Relaxed structures from a DFT study of a vacancy on As's site in BAs (F-43m)

They can include metastable forms, forms that only their symmetry keeps from distorting, and reference structures, such as a clean host or a free molecule. Many lattices were held, and may come from another functional.

A supercell with the defect (31 As and 32 B atoms, charge +1), relaxed in r2SCAN:
63
Lattice="0 9.573 0 -9.573 0 0 0 0 9.573" pbc="T T T"
B -4.783 0.001 0.002
B -2.399 2.39 0.002
B -9.572 4.79 0.002
B -7.183 7.174 0.002
As -3.591 1.196 1.196
As -5.995 3.579 1.212
As -1.187 3.579 1.18
As -8.377 5.982 1.196
As -3.591 5.982 1.196
As -5.995 8.386 1.18
As -1.187 8.386 1.212
B -2.399 0.001 2.39
B -4.783 2.39 2.39
B -7.183 4.79 2.39
B -2.395 4.787 2.398
B -9.572 7.175 2.39
B -4.786 7.178 2.398
B -0.093 2.485 2.485
B -7.089 9.481 2.484
As -5.995 1.212 3.579
As -1.187 1.18 3.579
As -8.361 3.579 3.579
As -3.59 3.588 3.588
As -5.985 5.984 3.588
As -1.196 5.981 3.588
As -8.393 8.386 3.579
As -3.592 8.377 3.588
B -9.572 0.001 4.79
B -7.183 2.39 4.791
B -2.395 2.398 4.787
B -4.787 4.786 4.786
B -0.006 4.787 4.787
B -7.176 7.178 4.787
B -2.395 7.179 4.786
B -4.786 9.567 4.787
As -8.377 1.196 5.983
As -3.591 1.196 5.983
As -5.985 3.588 5.984
As -1.196 3.588 5.981
As -8.377 5.982 5.983
As -3.591 5.982 5.982
As -5.985 8.377 5.981
As -1.196 8.377 5.984
B -7.183 0.001 7.175
B -9.572 2.39 7.175
B -4.786 2.398 7.178
B -7.176 4.787 7.178
B -2.395 4.786 7.179
B -4.787 7.179 7.179
B -0.006 7.178 7.178
B -2.395 9.567 7.178
As -5.995 1.18 8.386
As -1.187 1.212 8.386
As -8.393 3.579 8.386
As -3.592 3.588 8.377
As -5.985 5.981 8.377
As -1.196 5.984 8.377
As -8.361 8.386 8.386
As -3.59 8.377 8.377
B -7.089 2.484 9.481
B -0.092 9.481 9.481
B -4.786 4.787 9.567
B -2.395 7.178 9.567

A supercell with the defect (107 As and 108 B atoms, charge +1), relaxed in r2SCAN:
215
Lattice="0 14.3596 0 -14.3596 0 0 0 0 14.3596" pbc="T T T"
B -9.567 0.002 0.002
B -4.788 0 0
B -7.178 2.393 0
B -2.398 2.392 0.002
B -14.358 4.793 0.002
B -4.787 4.786 -0.001
B -11.966 7.182 0
B -7.18 7.179 -0.001
B -2.393 7.18 0
B -9.573 9.573 -0.001
B -4.786 9.574 -0.001
B 0 9.572 0
B -11.968 11.961 0.002
B -7.179 11.967 0
As -8.373 1.196 1.197
As -3.593 1.196 1.197
As -10.78 3.579 1.214
As -5.983 3.59 1.197
As -1.184 3.577 1.181
As -13.163 5.987 1.197
As -8.377 5.982 1.2
As -3.589 5.982 1.193
As -10.769 8.376 1.197
As -5.984 8.376 1.195
As -1.197 8.376 1.197
As -13.163 10.767 1.197
As -8.377 10.77 1.193
As -3.59 10.77 1.2
As -10.782 13.176 1.181
As -5.983 13.162 1.197
As -1.184 13.175 1.211
B -7.178 0 2.393
B -2.398 0.002 2.391
B -9.567 2.391 2.392
B -4.788 2.393 2.393
B -11.969 4.793 2.392
B -7.18 4.786 2.393
B -2.394 4.787 2.398
B -9.573 7.18 2.393
B -4.786 7.18 2.395
B 0 7.182 2.393
B -11.966 9.572 2.393
B -7.18 9.573 2.395
B -2.393 9.573 2.393
B -14.357 11.962 2.391
B -9.572 11.966 2.398
B -4.786 11.967 2.393
B -0.084 2.479 2.477
B -11.88 14.275 2.477
As -10.782 1.212 3.577
As -5.983 1.196 3.591
As -1.184 1.183 3.578
As -13.148 3.577 3.577
As -8.376 3.591 3.591
As -3.588 3.587 3.588
As -10.769 5.984 3.591
As -5.983 5.983 3.59
As -1.194 5.981 3.587
As -13.163 8.376 3.591
As -8.377 8.376 3.59
As -3.59 8.376 3.59
As -10.773 10.772 3.588
As -5.984 10.77 3.59
As -1.198 10.769 3.591
As -13.177 13.175 3.578
As -8.378 13.165 3.587
As -3.59 13.162 3.591
B -14.357 0.002 4.791
B -4.786 0 4.786
B -11.968 2.392 4.792
B -7.179 2.394 4.786
B -2.394 2.396 4.788
B -9.573 4.786 4.786
B -4.786 4.786 4.787
B -0.004 4.787 4.787
B -11.966 7.18 4.786
B -7.18 7.18 4.787
B -2.393 7.179 4.786
B -9.573 9.574 4.787
B -4.787 9.573 4.787
B 0 9.573 4.786
B -11.964 11.965 4.788
B -7.18 11.966 4.786
B -2.393 11.966 4.786
B -9.572 14.355 4.787
As -13.163 1.196 5.986
As -8.377 1.2 5.983
As -3.59 1.193 5.983
As -10.769 3.591 5.984
As -5.983 3.589 5.984
As -1.195 3.587 5.981
As -13.159 5.982 5.983
As -8.377 5.983 5.984
As -3.589 5.982 5.983
As -10.77 8.377 5.984
As -5.983 8.376 5.983
As -1.197 8.376 5.983
As -13.166 10.77 5.983
As -8.377 10.77 5.983
As -3.59 10.769 5.984
As -10.773 13.165 5.981
As -5.984 13.163 5.983
As -1.198 13.162 5.984
B -11.966 0 7.181
B -2.393 0 7.18
B -9.573 2.394 7.18
B -4.786 2.394 7.179
B 0 2.393 7.181
B -11.966 4.786 7.18
B -7.18 4.787 7.18
B -2.393 4.786 7.179
B -9.573 7.18 7.18
B -4.786 7.18 7.18
B -0.002 7.18 7.179
B -11.965 9.574 7.179
B -7.18 9.573 7.18
B -2.394 9.573 7.18
B -9.573 11.966 7.179
B -4.787 11.966 7.18
B 0 11.967 7.18
B -7.18 14.358 7.179
As -10.769 1.196 8.376
As -5.984 1.198 8.377
As -1.197 1.196 8.376
As -13.163 3.59 8.376
As -8.377 3.59 8.377
As -3.59 3.589 8.376
As -10.77 5.983 8.377
As -5.983 5.983 8.377
As -1.197 5.983 8.377
As -13.162 8.376 8.377
As -8.377 8.376 8.377
As -3.59 8.376 8.377
As -10.77 10.769 8.376
As -5.983 10.77 8.377
As -1.197 10.77 8.377
As -13.163 13.162 8.376
As -8.377 13.163 8.377
As -3.59 13.163 8.377
B -9.573 0 9.573
B 0 0 9.571
B -11.966 2.393 9.571
B -7.18 2.394 9.574
B -2.393 2.394 9.572
B -9.573 4.787 9.574
B -4.787 4.787 9.573
B 0 4.786 9.573
B -11.965 7.179 9.574
B -7.18 7.18 9.573
B -2.394 7.18 9.573
B -9.573 9.573 9.573
B -4.786 9.573 9.573
B -0.002 9.573 9.573
B -11.966 11.967 9.572
B -7.18 11.966 9.573
B -2.393 11.966 9.573
B -4.786 14.358 9.573
As -13.163 1.196 10.766
As -8.377 1.194 10.771
As -3.589 1.2 10.771
As -10.772 3.587 10.772
As -5.984 3.59 10.77
As -1.198 3.591 10.769
As -13.166 5.982 10.771
As -8.377 5.982 10.771
As -3.591 5.983 10.77
As -10.77 8.376 10.77
As -5.983 8.376 10.77
As -1.197 8.376 10.77
As -13.159 10.77 10.771
As -8.377 10.769 10.77
As -3.589 10.77 10.771
As -10.769 13.162 10.769
As -5.983 13.163 10.77
As -1.194 13.165 10.772
B -11.969 0.002 11.96
B -7.18 0 11.967
B -14.358 2.391 11.96
B -9.572 2.397 11.965
B -4.787 2.394 11.967
B -11.962 4.788 11.965
B -7.18 4.787 11.966
B -2.393 4.786 11.966
B -9.573 7.179 11.966
B -4.787 7.18 11.966
B 0 7.18 11.967
B -11.966 9.573 11.967
B -7.18 9.573 11.966
B -2.393 9.574 11.967
B -9.573 11.967 11.966
B -4.786 11.966 11.967
B -0.004 11.966 11.965
B -2.394 14.355 11.965
As -10.78 1.179 13.174
As -5.983 1.196 13.163
As -1.184 1.212 13.176
As -13.18 3.579 13.174
As -8.378 3.587 13.166
As -3.591 3.591 13.162
As -10.772 5.981 13.166
As -5.984 5.983 13.163
As -1.198 5.984 13.162
As -13.163 8.376 13.163
As -8.377 8.376 13.163
As -3.59 8.377 13.163
As -10.769 10.769 13.162
As -5.983 10.769 13.163
As -1.195 10.772 13.166
As -13.148 13.176 13.176
As -8.376 13.162 13.162
As -3.588 13.165 13.166
B -11.874 2.485 14.268
B -0.084 14.275 14.274
B -9.572 4.788 14.356
B -2.394 11.965 14.357

A supercell with the defect (31 As and 32 B atoms, charge +1), relaxed in HSE06 with r2SCAN's correction to the forces for the k-mesh:
63
Lattice="0 9.5368 0 -9.5368 0 0 0 0 9.5368" pbc="T T T"
B -4.762 0.003 0
B -2.389 2.384 0
B -9.534 4.775 0
B -7.153 7.148 0.001
As -3.577 1.191 1.193
As -5.971 3.566 1.211
As -1.184 3.566 1.174
As -8.346 5.959 1.193
As -3.577 5.96 1.193
As -5.97 8.353 1.174
As -1.184 8.352 1.212
B -2.388 0.003 2.381
B -4.762 2.384 2.381
B -7.153 4.775 2.381
B -2.383 4.769 2.388
B -9.534 7.148 2.381
B -4.767 7.154 2.388
B -0.084 2.471 2.469
B -7.066 9.452 2.469
As -5.97 1.21 3.568
As -1.184 1.173 3.569
As -8.326 3.566 3.568
As -3.576 3.574 3.577
As -5.962 5.961 3.577
As -1.192 5.958 3.577
As -3.579 8.344 3.577
As -8.364 8.353 3.569
B -9.534 0.003 4.773
B -7.153 2.384 4.773
B -2.383 2.389 4.767
B -4.767 4.77 4.768
B -0.004 4.77 4.767
B -7.147 7.154 4.767
B -2.384 7.153 4.768
B -4.767 9.533 4.767
As -8.346 1.191 5.962
As -3.577 1.192 5.961
As -5.962 3.575 5.963
As -1.192 3.574 5.96
As -8.345 5.96 5.961
As -3.577 5.959 5.962
As -5.962 8.344 5.96
As -1.192 8.344 5.963
B -7.153 0.003 7.146
B -9.534 2.384 7.146
B -4.768 2.389 7.152
B -7.147 4.769 7.152
B -2.384 4.77 7.151
B -4.767 7.153 7.151
B -0.004 7.154 7.151
B -2.383 9.533 7.151
As -3.579 3.575 8.346
As -5.962 5.958 8.346
As -1.192 5.961 8.347
As -3.576 8.344 8.347
As -5.971 1.174 8.355
As -1.184 1.21 8.355
As -8.363 3.566 8.355
As -8.326 8.353 8.355
B -0.085 9.452 9.45
B -7.07 2.467 9.454
B -4.768 4.769 9.532
B -2.383 7.154 9.531

A supercell with the defect (31 As and 32 B atoms, charge +1), relaxed in PBEsol with r2SCAN's correction to the forces for the k-mesh:
63
Lattice="0 9.5552 0 -9.5552 0 0 0 0 9.5552" pbc="T T T"
B -4.771 0.002 0
B -2.394 2.388 0
B -9.553 4.784 0
B -7.167 7.161 0
As -3.584 1.193 1.195
As -5.985 3.571 1.213
As -1.184 3.571 1.177
As -8.362 5.971 1.195
As -3.584 5.971 1.195
As -5.985 8.371 1.177
As -1.184 8.371 1.213
B -2.394 0.002 2.387
B -4.771 2.388 2.387
B -7.167 4.784 2.387
B -2.387 4.778 2.392
B -9.553 7.161 2.387
B -4.777 7.168 2.392
B -0.078 2.469 2.467
B -7.086 9.477 2.467
As -5.985 1.212 3.573
As -1.184 1.175 3.573
As -8.344 3.571 3.573
As -3.582 3.581 3.583
As -5.974 5.974 3.583
As -1.194 5.969 3.583
As -8.38 8.371 3.573
As -3.587 8.361 3.583
B -9.553 0.002 4.782
B -7.167 2.388 4.782
B -2.387 2.394 4.776
B -4.776 4.779 4.777
B -0.003 4.778 4.776
B -7.161 7.168 4.776
B -2.388 7.167 4.777
B -4.777 9.552 4.776
As -8.362 1.193 5.973
As -3.584 1.193 5.973
As -5.974 3.581 5.975
As -1.194 3.581 5.97
As -8.362 5.971 5.973
As -3.584 5.971 5.973
As -5.974 8.361 5.97
As -1.194 8.361 5.975
B -7.167 0.002 7.16
B -9.553 2.388 7.16
B -4.777 2.394 7.166
B -7.161 4.778 7.166
B -2.388 4.779 7.165
B -4.776 7.167 7.165
B -0.003 7.168 7.166
B -2.387 9.552 7.166
As -5.985 1.175 8.373
As -1.184 1.212 8.373
As -8.38 3.571 8.373
As -3.587 3.581 8.363
As -5.974 5.969 8.363
As -1.194 5.974 8.363
As -8.344 8.371 8.373
As -3.582 8.361 8.363
B -7.086 2.469 9.475
B -4.777 4.778 9.55
B -2.387 7.168 9.55
B -0.078 9.477 9.475
